Relaxed structures: Cd3HgSe4

In Cd3HgSe4, every Cd atom was replaced by Zn or Pb. Each began in the structure of Cd3HgSe4, and the atoms and the lattice relaxed within its symmetry.

Zn3HgSe4 (R3m), relaxed in PBEsol (VASP):
{"group": "R3m", "cell": {"a": 4.064, "c": 40.18}, "sites": [["Hg", "3a", 0, 0, 0.4979], ["Se", "3a", 0, 0, 0.1931], ["Se", "3a", 0, 0, 0.4328], ["Se", "3a", 0, 0, 0.6862], ["Se", "3a", 0, 0, 0.9394], ["Zn", "3a", 0, 0, 0.0001], ["Zn", "3a", 0, 0, 0.2536], ["Zn", "3a", 0, 0, 0.747]]}

Pb3HgSe4 (R3m), unstable to distortion according to a learned potential, relaxed in LDA (CP2K):
{"group": "R3m", "cell": {"a": 4.197, "c": 52.533}, "sites": [["Hg", "3a", 0, 0, 0.4985], ["Pb", "3a", 0, 0, 0.2433], ["Pb", "3a", 0, 0, 0.7526], ["Pb", "3a", 0, 0, 0.9978], ["Se", "3a", 0, 0, 0.182], ["Se", "3a", 0, 0, 0.4462], ["Se", "3a", 0, 0, 0.692], ["Se", "3a", 0, 0, 0.9376]]}

Pb3HgSe4 (R3m), held on the lattice of Cd3HgSe4, relaxed in PBEsol (VASP):
{"group": "R3m", "cell": {"a": 4.32, "c": 42.232}, "sites": [["Hg", "3a", 0, 0, 0.4771], ["Pb", "3a", 0, 0, 0.0031], ["Pb", "3a", 0, 0, 0.2417], ["Pb", "3a", 0, 0, 0.7666], ["Se", "3a", 0, 0, 0.0676], ["Se", "3a", 0, 0, 0.306], ["Se", "3a", 0, 0, 0.5477], ["Se", "3a", 0, 0, 0.8402]]}

Pb3HgSe4 (R3m), held on the lattice of Cd3HgSe4, relaxed in LDA (CP2K):
{"group": "R3m", "cell": {"a": 4.283, "c": 41.843}, "sites": [["Hg", "3a", 0, 0, 0.4762], ["Pb", "3a", 0, 0, 0.0031], ["Pb", "3a", 0, 0, 0.2422], ["Pb", "3a", 0, 0, 0.7663], ["Se", "3a", 0, 0, 0.0672], ["Se", "3a", 0, 0, 0.3062], ["Se", "3a", 0, 0, 0.5485], ["Se", "3a", 0, 0, 0.8404]]}
